Relaxed structures: CuFeSb

In CuFeSb, one Cu atom in 8 (8-fold site) was replaced by Mn, Co or Zn. All runs used one cell of 24 atoms, in which the atoms and the lattice relaxed.

CuFeSb (R3m), spin-polarized, relaxed in PBEsol:
{"group": "R3m", "cell": {"a": 4.06, "c": 19.863}, "sites": [["Cu", "3a", 0, 0, 0.4906], ["Cu", "3a", 0, 0, 0.6192], ["Fe", "3a", 0, 0, 0.0003], ["Fe", "3a", 0, 0, 0.3608], ["Sb", "3a", 0, 0, 0.229], ["Sb", "3a", 0, 0, 0.7528]]}

Mn substituting for Cu (8-fold site) in CuFeSb (R3m), 1 in 8, spin-polarized, relaxed in PBEsol:
{"group": "R3m", "cell": {"a": 8.129, "c": 19.793}, "sites": [["Cu", "3a", 0, 0, 0.1204], ["Cu", "9b", 0.0022, 0.5011, 0.991], ["Cu", "9b", 0.1667, 0.3334, 0.4519], ["Fe", "3a", 0, 0, 0.5013], ["Fe", "3a", 0, 0, 0.8586], ["Fe", "9b", 0.167, 0.334, 0.1951], ["Fe", "9b", 0.1676, 0.3353, 0.8339], ["Mn", "3a", 0, 0, 0.9876], ["Sb", "3a", 0, 0, 0.2537], ["Sb", "3a", 0, 0, 0.7273], ["Sb", "9b", 0.003, 0.5015, 0.7293], ["Sb", "9b", 0.1677, 0.3354, 0.5862]]}

Mn substituting for Cu (8-fold site) in CuFeSb (R3m), 1 in 8, spin-polarized, relaxed in r2SCAN (doubtful):
{"group": "R3m", "cell": {"a": 8.289, "c": 20.234}, "sites": [["Cu", "3a", 0, 0, 0.6211], ["Cu", "9b", 0.002, 0.501, 0.4916], ["Cu", "9b", 0.1677, 0.3353, 0.9514], ["Fe", "3a", 0, 0, 0.3592], ["Fe", "3a", 0, 0, 0.9953], ["Fe", "9b", 0.1667, 0.3334, 0.6967], ["Fe", "9b", 0.167, 0.3339, 0.331], ["Mn", "3a", 0, 0, 0.4896], ["Sb", "3a", 0, 0, 0.2288], ["Sb", "3a", 0, 0, 0.7535], ["Sb", "9b", 0.0002, 0.5001, 0.7519], ["Sb", "9b", 0.1667, 0.3334, 0.5651]]}

Co substituting for Cu (8-fold site) in CuFeSb (R3m), 1 in 8, spin-polarized, relaxed in PBEsol:
{"group": "R3m", "cell": {"a": 8.077, "c": 19.73}, "sites": [["Co", "3a", 0, 0, 0.4908], ["Cu", "3a", 0, 0, 0.6222], ["Cu", "9b", 0.0013, 0.5006, 0.4908], ["Cu", "9b", 0.0047, 0.5024, 0.6183], ["Fe", "3a", 0, 0, 0.0048], ["Fe", "3a", 0, 0, 0.3572], ["Fe", "9b", 0.0004, 0.5002, 0.9995], ["Fe", "9b", 0.168, 0.336, 0.6952], ["Sb", "3a", 0, 0, 0.2269], ["Sb", "3a", 0, 0, 0.7537], ["Sb", "9b", 0.0106, 0.5053, 0.227], ["Sb", "9b", 0.1725, 0.345, 0.0876]]}

Co substituting for Cu (8-fold site) in CuFeSb (R3m), 1 in 8, spin-polarized, relaxed in r2SCAN (doubtful):
{"group": "R3m", "cell": {"a": 8.285, "c": 20.088}, "sites": [["Co", "3a", 0, 0, 0.4873], ["Cu", "3a", 0, 0, 0.6185], ["Cu", "9b", 0.0016, 0.5008, 0.4922], ["Cu", "9b", 0.1667, 0.3335, 0.9521], ["Fe", "3a", 0, 0, 0.3642], ["Fe", "3a", 0, 0, 0.9944], ["Fe", "9b", 0.167, 0.334, 0.6969], ["Fe", "9b", 0.1673, 0.3347, 0.33], ["Sb", "3a", 0, 0, 0.2307], ["Sb", "3a", 0, 0, 0.7523], ["Sb", "9b", 0.003, 0.5015, 0.2296], ["Sb", "9b", 0.1667, 0.3334, 0.0869]]}

Zn substituting for Cu (8-fold site) in CuFeSb (R3m), 1 in 8, spin-polarized, relaxed in PBEsol:
{"group": "R3m", "cell": {"a": 8.163, "c": 19.935}, "sites": [["Cu", "3a", 0, 0, 0.1179], ["Cu", "9b", 0.1667, 0.3335, 0.324], ["Cu", "9b", 0.1681, 0.3363, 0.4528], ["Fe", "3a", 0, 0, 0.4981], ["Fe", "3a", 0, 0, 0.8638], ["Fe", "9b", 0.0002, 0.5001, 0.5006], ["Fe", "9b", 0.001, 0.5005, 0.8603], ["Sb", "3a", 0, 0, 0.252], ["Sb", "3a", 0, 0, 0.7301], ["Sb", "9b", 0.0083, 0.5041, 0.2517], ["Sb", "9b", 0.1703, 0.3406, 0.0634], ["Zn", "3a", 0, 0, 0.9905]]}

Zn substituting for Cu (8-fold site) in CuFeSb (R3m), 1 in 8, spin-polarized, relaxed in r2SCAN (doubtful):
{"group": "R3m", "cell": {"a": 8.315, "c": 20.306}, "sites": [["Cu", "3a", 0, 0, 0.6179], ["Cu", "9b", 0.1672, 0.3344, 0.8252], ["Cu", "9b", 0.1677, 0.3353, 0.9521], ["Fe", "3a", 0, 0, 0.366], ["Fe", "3a", 0, 0, 0.9951], ["Fe", "9b", 0.0004, 0.5002, 0.3625], ["Fe", "9b", 0.1668, 0.3335, 0.3305], ["Sb", "3a", 0, 0, 0.2317], ["Sb", "3a", 0, 0, 0.7518], ["Sb", "9b", 0.0081, 0.5041, 0.7507], ["Sb", "9b", 0.1695, 0.3389, 0.5645], ["Zn", "3a", 0, 0, 0.4921]]}
